Relaxed structures: Ti3SbO2

Hydrostatic pressure was applied to Ti3SbO2. The atoms and the lattice relaxed at each pressure.

Ti3SbO2 (P-3m1), unstable to distortion according to a learned potential, relaxed in SOGGA11 (VASP):
{"group": "P-3m1", "cell": {"a": 3.125, "c": 9.396}, "sites": [["O", "2d", "1/3", "2/3", 0.8763], ["Sb", "1b", 0, 0, 0.5], ["Ti", "1a", 0, 0, 0], ["Ti", "2d", "1/3", "2/3", 0.2489]]}

Ti3SbO2 (P-3m1), unstable to distortion according to a learned potential, relaxed in LDA+U (our DFT code):
{"group": "P-3m1", "cell": {"a": 3.058, "c": 9.224}, "sites": [["O", "2d", "1/3", "2/3", 0.8777], ["Sb", "1b", 0, 0, 0.5], ["Ti", "1a", 0, 0, 0], ["Ti", "2d", "1/3", "2/3", 0.2519]]}

Ti3SbO2 (P-3m1), unstable to distortion according to a learned potential, relaxed in r2SCAN+SOC (our DFT code):
{"group": "P-3m1", "cell": {"a": 3.085, "c": 9.358}, "sites": [["O", "2d", "1/3", "2/3", 0.8781], ["Sb", "1b", 0, 0, 0.5], ["Ti", "1a", 0, 0, 0], ["Ti", "2d", "1/3", "2/3", 0.2524]]}

Ti3SbO2 (P-3m1), at 3 GPa, relaxed in r2SCAN (our DFT code):
{"group": "P-3m1", "cell": {"a": 3.065, "c": 9.318}, "sites": [["O", "2d", "1/3", "2/3", 0.8775], ["Sb", "1b", 0, 0, 0.5], ["Ti", "1a", 0, 0, 0], ["Ti", "2d", "1/3", "2/3", 0.253]]}

Ti3SbO2 (P-3m1), at 3 GPa, relaxed in PBEsol (VASP):
{"group": "P-3m1", "cell": {"a": 3.054, "c": 9.203}, "sites": [["O", "2d", "1/3", "2/3", 0.875], ["Sb", "1b", 0, 0, 0.5], ["Ti", "1a", 0, 0, 0], ["Ti", "2d", "1/3", "2/3", 0.2514]]}

Ti3SbO2 (P-3m1), at 3 GPa, relaxed in SOGGA11 (VASP):
{"group": "P-3m1", "cell": {"a": 3.106, "c": 9.339}, "sites": [["O", "2d", "1/3", "2/3", 0.8758], ["Sb", "1b", 0, 0, 0.5], ["Ti", "1a", 0, 0, 0], ["Ti", "2d", "1/3", "2/3", 0.2497]]}

Ti3SbO2 (P-3m1), at 3 GPa, relaxed in LDA+U (our DFT code):
{"group": "P-3m1", "cell": {"a": 3.041, "c": 9.173}, "sites": [["O", "2d", "1/3", "2/3", 0.8771], ["Sb", "1b", 0, 0, 0.5], ["Ti", "1a", 0, 0, 0], ["Ti", "2d", "1/3", "2/3", 0.2525]]}

Ti3SbO2 (P-3m1), at 3 GPa, relaxed in r2SCAN+SOC (our DFT code):
{"group": "P-3m1", "cell": {"a": 3.067, "c": 9.307}, "sites": [["O", "2d", "1/3", "2/3", 0.8775], ["Sb", "1b", 0, 0, 0.5], ["Ti", "1a", 0, 0, 0], ["Ti", "2d", "1/3", "2/3", 0.253]]}

Ti3SbO2 (P-3m1), at 3 GPa, relaxed in HSE06 (our DFT code):
{"group": "P-3m1", "cell": {"a": 3.04, "c": 9.321}, "sites": [["O", "2d", "1/3", "2/3", 0.8787], ["Sb", "1b", 0, 0, 0.5], ["Ti", "1a", 0, 0, 0], ["Ti", "2d", "1/3", "2/3", 0.2526]]}

Ti3SbO2 (P-3m1), at 3 GPa, relaxed in HISS (our DFT code):
{"group": "P-3m1", "cell": {"a": 3.032, "c": 9.286}, "sites": [["O", "2d", "1/3", "2/3", 0.8799], ["Sb", "1b", 0, 0, 0.5], ["Ti", "1a", 0, 0, 0], ["Ti", "2d", "1/3", "2/3", 0.2541]]}

Ti3SbO2 (P-3m1), at 6 GPa, relaxed in r2SCAN (our DFT code):
{"group": "P-3m1", "cell": {"a": 3.048, "c": 9.273}, "sites": [["O", "2d", "1/3", "2/3", 0.877], ["Sb", "1b", 0, 0, 0.5], ["Ti", "1a", 0, 0, 0], ["Ti", "2d", "1/3", "2/3", 0.2535]]}

Ti3SbO2 (P-3m1), at 6 GPa, relaxed in PBEsol (VASP):
{"group": "P-3m1", "cell": {"a": 3.038, "c": 9.162}, "sites": [["O", "2d", "1/3", "2/3", 0.8747], ["Sb", "1b", 0, 0, 0.5], ["Ti", "1a", 0, 0, 0], ["Ti", "2d", "1/3", "2/3", 0.2521]]}

Ti3SbO2 (P-3m1), at 6 GPa, relaxed in SOGGA11 (VASP):
{"group": "P-3m1", "cell": {"a": 3.088, "c": 9.289}, "sites": [["O", "2d", "1/3", "2/3", 0.8754], ["Sb", "1b", 0, 0, 0.5], ["Ti", "1a", 0, 0, 0], ["Ti", "2d", "1/3", "2/3", 0.2504]]}

Ti3SbO2 (P-3m1), at 6 GPa, relaxed in LDA+U (our DFT code):
{"group": "P-3m1", "cell": {"a": 3.026, "c": 9.128}, "sites": [["O", "2d", "1/3", "2/3", 0.8766], ["Sb", "1b", 0, 0, 0.5], ["Ti", "1a", 0, 0, 0], ["Ti", "2d", "1/3", "2/3", 0.253]]}

Ti3SbO2 (P-3m1), at 6 GPa, relaxed in r2SCAN+SOC (our DFT code):
{"group": "P-3m1", "cell": {"a": 3.05, "c": 9.261}, "sites": [["O", "2d", "1/3", "2/3", 0.877], ["Sb", "1b", 0, 0, 0.5], ["Ti", "1a", 0, 0, 0], ["Ti", "2d", "1/3", "2/3", 0.2536]]}

Ti3SbO2 (P-3m1), at 6 GPa, relaxed in HSE06 (our DFT code):
{"group": "P-3m1", "cell": {"a": 3.024, "c": 9.272}, "sites": [["O", "2d", "1/3", "2/3", 0.8782], ["Sb", "1b", 0, 0, 0.5], ["Ti", "1a", 0, 0, 0], ["Ti", "2d", "1/3", "2/3", 0.2531]]}

Ti3SbO2 (P-3m1), at 6 GPa, relaxed in HISS (our DFT code):
{"group": "P-3m1", "cell": {"a": 3.017, "c": 9.246}, "sites": [["O", "2d", "1/3", "2/3", 0.8793], ["Sb", "1b", 0, 0, 0.5], ["Ti", "1a", 0, 0, 0], ["Ti", "2d", "1/3", "2/3", 0.2545]]}

Ti3SbO2 (P-3m1), at 9 GPa, relaxed in r2SCAN (our DFT code):
{"group": "P-3m1", "cell": {"a": 3.032, "c": 9.23}, "sites": [["O", "2d", "1/3", "2/3", 0.8765], ["Sb", "1b", 0, 0, 0.5], ["Ti", "1a", 0, 0, 0], ["Ti", "2d", "1/3", "2/3", 0.2541]]}

Ti3SbO2 (P-3m1), at 9 GPa, relaxed in PBEsol (VASP):
{"group": "P-3m1", "cell": {"a": 3.023, "c": 9.116}, "sites": [["O", "2d", "1/3", "2/3", 0.8743], ["Sb", "1b", 0, 0, 0.5], ["Ti", "1a", 0, 0, 0], ["Ti", "2d", "1/3", "2/3", 0.2526]]}

Ti3SbO2 (P-3m1), at 9 GPa, relaxed in SOGGA11 (VASP):
{"group": "P-3m1", "cell": {"a": 3.07, "c": 9.244}, "sites": [["O", "2d", "1/3", "2/3", 0.8751], ["Sb", "1b", 0, 0, 0.5], ["Ti", "1a", 0, 0, 0], ["Ti", "2d", "1/3", "2/3", 0.2511]]}

Ti3SbO2 (P-3m1), at 9 GPa, relaxed in LDA+U (our DFT code):
{"group": "P-3m1", "cell": {"a": 3.011, "c": 9.086}, "sites": [["O", "2d", "1/3", "2/3", 0.8762], ["Sb", "1b", 0, 0, 0.5], ["Ti", "1a", 0, 0, 0], ["Ti", "2d", "1/3", "2/3", 0.2535]]}

Ti3SbO2 (P-3m1), at 9 GPa, relaxed in r2SCAN+SOC (our DFT code):
{"group": "P-3m1", "cell": {"a": 3.034, "c": 9.22}, "sites": [["O", "2d", "1/3", "2/3", 0.8765], ["Sb", "1b", 0, 0, 0.5], ["Ti", "1a", 0, 0, 0], ["Ti", "2d", "1/3", "2/3", 0.2541]]}

Ti3SbO2 (P-3m1), at 9 GPa, relaxed in HSE06 (our DFT code):
{"group": "P-3m1", "cell": {"a": 3.01, "c": 9.227}, "sites": [["O", "2d", "1/3", "2/3", 0.8777], ["Sb", "1b", 0, 0, 0.5], ["Ti", "1a", 0, 0, 0], ["Ti", "2d", "1/3", "2/3", 0.2535]]}

Ti3SbO2 (P-3m1), at 9 GPa, relaxed in HISS (our DFT code):
{"group": "P-3m1", "cell": {"a": 3.003, "c": 9.205}, "sites": [["O", "2d", "1/3", "2/3", 0.8788], ["Sb", "1b", 0, 0, 0.5], ["Ti", "1a", 0, 0, 0], ["Ti", "2d", "1/3", "2/3", 0.2549]]}

Ti3SbO2 (P-3m1), at 12 GPa, relaxed in r2SCAN (our DFT code):
{"group": "P-3m1", "cell": {"a": 3.018, "c": 9.191}, "sites": [["O", "2d", "1/3", "2/3", 0.8761], ["Sb", "1b", 0, 0, 0.5], ["Ti", "1a", 0, 0, 0], ["Ti", "2d", "1/3", "2/3", 0.2545]]}

Ti3SbO2 (P-3m1), at 12 GPa, relaxed in PBEsol (VASP):
{"group": "P-3m1", "cell": {"a": 3.009, "c": 9.077}, "sites": [["O", "2d", "1/3", "2/3", 0.8739], ["Sb", "1b", 0, 0, 0.5], ["Ti", "1a", 0, 0, 0], ["Ti", "2d", "1/3", "2/3", 0.2531]]}

Ti3SbO2 (P-3m1), at 12 GPa, relaxed in SOGGA11 (VASP):
{"group": "P-3m1", "cell": {"a": 3.054, "c": 9.202}, "sites": [["O", "2d", "1/3", "2/3", 0.8748], ["Sb", "1b", 0, 0, 0.5], ["Ti", "1a", 0, 0, 0], ["Ti", "2d", "1/3", "2/3", 0.2516]]}

Ti3SbO2 (P-3m1), at 12 GPa, relaxed in LDA+U (our DFT code):
{"group": "P-3m1", "cell": {"a": 2.997, "c": 9.048}, "sites": [["O", "2d", "1/3", "2/3", 0.8758], ["Sb", "1b", 0, 0, 0.5], ["Ti", "1a", 0, 0, 0], ["Ti", "2d", "1/3", "2/3", 0.2539]]}

Ti3SbO2 (P-3m1), at 12 GPa, relaxed in r2SCAN+SOC (our DFT code):
{"group": "P-3m1", "cell": {"a": 3.019, "c": 9.181}, "sites": [["O", "2d", "1/3", "2/3", 0.8761], ["Sb", "1b", 0, 0, 0.5], ["Ti", "1a", 0, 0, 0], ["Ti", "2d", "1/3", "2/3", 0.2546]]}

Ti3SbO2 (P-3m1), at 12 GPa, relaxed in HSE06 (our DFT code):
{"group": "P-3m1", "cell": {"a": 2.996, "c": 9.188}, "sites": [["O", "2d", "1/3", "2/3", 0.8772], ["Sb", "1b", 0, 0, 0.5], ["Ti", "1a", 0, 0, 0], ["Ti", "2d", "1/3", "2/3", 0.254]]}

Ti3SbO2 (P-3m1), at 12 GPa, relaxed in HISS (our DFT code):
{"group": "P-3m1", "cell": {"a": 2.989, "c": 9.168}, "sites": [["O", "2d", "1/3", "2/3", 0.8783], ["Sb", "1b", 0, 0, 0.5], ["Ti", "1a", 0, 0, 0], ["Ti", "2d", "1/3", "2/3", 0.2552]]}
